Relaxed structures: In2GaTe2S

Hydrostatic pressure was applied to In2GaTe2S. The atoms and the lattice relaxed at each pressure.

In2GaTe2S (P4mm), unstable to distortion according to a learned potential, relaxed in rev-vdW-DF2 (VASP):
{"group": "P4mm", "cell": {"a": 3.658, "c": 12.926}, "sites": [["Ga", "1a", 0, 0, 0.6421], ["In", "1a", 0, 0, 0.3459], ["In", "1a", 0, 0, 0.8526], ["S", "1b", 0.5, 0.5, 0.9128], ["Te", "1b", 0.5, 0.5, 0.1965], ["Te", "1b", 0.5, 0.5, 0.5501]]}

In2GaTe2S (P4mm), unstable to distortion according to a learned potential, relaxed in LDA (GPAW):
{"group": "P4mm", "cell": {"a": 3.577, "c": 12.468}, "sites": [["Ga", "1a", 0, 0, 0.6403], ["In", "1a", 0, 0, 0.3444], ["In", "1a", 0, 0, 0.8527], ["S", "1b", 0.5, 0.5, 0.9157], ["Te", "1b", 0.5, 0.5, 0.2001], ["Te", "1b", 0.5, 0.5, 0.5467]]}

In2GaTe2S (P4mm), unstable to distortion according to a learned potential, relaxed in vdW-DF-C09 (SIESTA):
{"group": "P4mm", "cell": {"a": 3.669, "c": 12.725}, "sites": [["Ga", "1a", 0, 0, 0.643], ["In", "1a", 0, 0, 0.3421], ["In", "1a", 0, 0, 0.8557], ["S", "1b", 0.5, 0.5, 0.9166], ["Te", "1b", 0.5, 0.5, 0.1942], ["Te", "1b", 0.5, 0.5, 0.5485]]}

In2GaTe2S (P4mm), at 1 GPa, relaxed in r2SCAN+D3(BJ) (VASP):
{"group": "P4mm", "cell": {"a": 3.663, "c": 12.331}, "sites": [["Ga", "1a", 0, 0, 0.6398], ["In", "1a", 0, 0, 0.3348], ["In", "1a", 0, 0, 0.8565], ["S", "1b", 0.5, 0.5, 0.9143], ["Te", "1b", 0.5, 0.5, 0.2041], ["Te", "1b", 0.5, 0.5, 0.5506]]}

In2GaTe2S (P4mm), at 1 GPa, relaxed in rev-vdW-DF2 (VASP):
{"group": "P4mm", "cell": {"a": 3.635, "c": 12.68}, "sites": [["Ga", "1a", 0, 0, 0.6421], ["In", "1a", 0, 0, 0.3448], ["In", "1a", 0, 0, 0.855], ["S", "1b", 0.5, 0.5, 0.9165], ["Te", "1b", 0.5, 0.5, 0.1934], ["Te", "1b", 0.5, 0.5, 0.5483]]}

In2GaTe2S (P4mm), at 1 GPa, relaxed in LDA (GPAW):
{"group": "P4mm", "cell": {"a": 3.559, "c": 12.244}, "sites": [["Ga", "1a", 0, 0, 0.6403], ["In", "1a", 0, 0, 0.343], ["In", "1a", 0, 0, 0.8551], ["S", "1b", 0.5, 0.5, 0.9195], ["Te", "1b", 0.5, 0.5, 0.197], ["Te", "1b", 0.5, 0.5, 0.545]]}

In2GaTe2S (P4mm), at 2 GPa, relaxed in r2SCAN+D3(BJ) (VASP):
{"group": "P4mm", "cell": {"a": 3.637, "c": 12.195}, "sites": [["Ga", "1a", 0, 0, 0.6395], ["In", "1a", 0, 0, 0.3364], ["In", "1a", 0, 0, 0.8572], ["S", "1b", 0.5, 0.5, 0.9165], ["Te", "1b", 0.5, 0.5, 0.2011], ["Te", "1b", 0.5, 0.5, 0.5493]]}

In2GaTe2S (P4mm), at 2 GPa, relaxed in rev-vdW-DF2 (VASP):
{"group": "P4mm", "cell": {"a": 3.614, "c": 12.495}, "sites": [["Ga", "1a", 0, 0, 0.6419], ["In", "1a", 0, 0, 0.3438], ["In", "1a", 0, 0, 0.8564], ["S", "1b", 0.5, 0.5, 0.9192], ["Te", "1b", 0.5, 0.5, 0.1921], ["Te", "1b", 0.5, 0.5, 0.5465]]}

In2GaTe2S (P4mm), at 2 GPa, relaxed in LDA (GPAW):
{"group": "P4mm", "cell": {"a": 3.54, "c": 12.096}, "sites": [["Ga", "1a", 0, 0, 0.6403], ["In", "1a", 0, 0, 0.3425], ["In", "1a", 0, 0, 0.8565], ["S", "1b", 0.5, 0.5, 0.922], ["Te", "1b", 0.5, 0.5, 0.1949], ["Te", "1b", 0.5, 0.5, 0.5437]]}

In2GaTe2S (P4mm), at 3 GPa, relaxed in r2SCAN+D3(BJ) (VASP):
{"group": "P4mm", "cell": {"a": 3.615, "c": 12.078}, "sites": [["Ga", "1a", 0, 0, 0.6394], ["In", "1a", 0, 0, 0.3372], ["In", "1a", 0, 0, 0.858], ["S", "1b", 0.5, 0.5, 0.9182], ["Te", "1b", 0.5, 0.5, 0.199], ["Te", "1b", 0.5, 0.5, 0.5483]]}

In2GaTe2S (P4mm), at 3 GPa, relaxed in rev-vdW-DF2 (VASP):
{"group": "P4mm", "cell": {"a": 3.595, "c": 12.347}, "sites": [["Ga", "1a", 0, 0, 0.6417], ["In", "1a", 0, 0, 0.3433], ["In", "1a", 0, 0, 0.8573], ["S", "1b", 0.5, 0.5, 0.9212], ["Te", "1b", 0.5, 0.5, 0.1913], ["Te", "1b", 0.5, 0.5, 0.5452]]}

In2GaTe2S (P4mm), at 3 GPa, relaxed in LDA (GPAW):
{"group": "P4mm", "cell": {"a": 3.523, "c": 11.975}, "sites": [["Ga", "1a", 0, 0, 0.6403], ["In", "1a", 0, 0, 0.3424], ["In", "1a", 0, 0, 0.8574], ["S", "1b", 0.5, 0.5, 0.9239], ["Te", "1b", 0.5, 0.5, 0.1934], ["Te", "1b", 0.5, 0.5, 0.5426]]}

In2GaTe2S (P4mm), at 4 GPa, relaxed in r2SCAN+D3(BJ) (VASP):
{"group": "P4mm", "cell": {"a": 3.595, "c": 11.984}, "sites": [["Ga", "1a", 0, 0, 0.6394], ["In", "1a", 0, 0, 0.3379], ["In", "1a", 0, 0, 0.8586], ["S", "1b", 0.5, 0.5, 0.9195], ["Te", "1b", 0.5, 0.5, 0.1973], ["Te", "1b", 0.5, 0.5, 0.5474]]}

In2GaTe2S (P4mm), at 4 GPa, relaxed in rev-vdW-DF2 (VASP):
{"group": "P4mm", "cell": {"a": 3.578, "c": 12.204}, "sites": [["Ga", "1a", 0, 0, 0.6415], ["In", "1a", 0, 0, 0.3429], ["In", "1a", 0, 0, 0.8582], ["S", "1b", 0.5, 0.5, 0.923], ["Te", "1b", 0.5, 0.5, 0.1906], ["Te", "1b", 0.5, 0.5, 0.5438]]}

In2GaTe2S (P4mm), at 4 GPa, relaxed in LDA (GPAW):
{"group": "P4mm", "cell": {"a": 3.507, "c": 11.876}, "sites": [["Ga", "1a", 0, 0, 0.6404], ["In", "1a", 0, 0, 0.3424], ["In", "1a", 0, 0, 0.8581], ["S", "1b", 0.5, 0.5, 0.9254], ["Te", "1b", 0.5, 0.5, 0.192], ["Te", "1b", 0.5, 0.5, 0.5416]]}

In2GaTe2S (P4mm), at 4 GPa, relaxed in vdW-DF-C09 (SIESTA):
{"group": "P4mm", "cell": {"a": 3.598, "c": 12.039}, "sites": [["Ga", "1a", 0, 0, 0.6414], ["In", "1a", 0, 0, 0.3403], ["In", "1a", 0, 0, 0.8604], ["S", "1b", 0.5, 0.5, 0.9249], ["Te", "1b", 0.5, 0.5, 0.1899], ["Te", "1b", 0.5, 0.5, 0.5431]]}
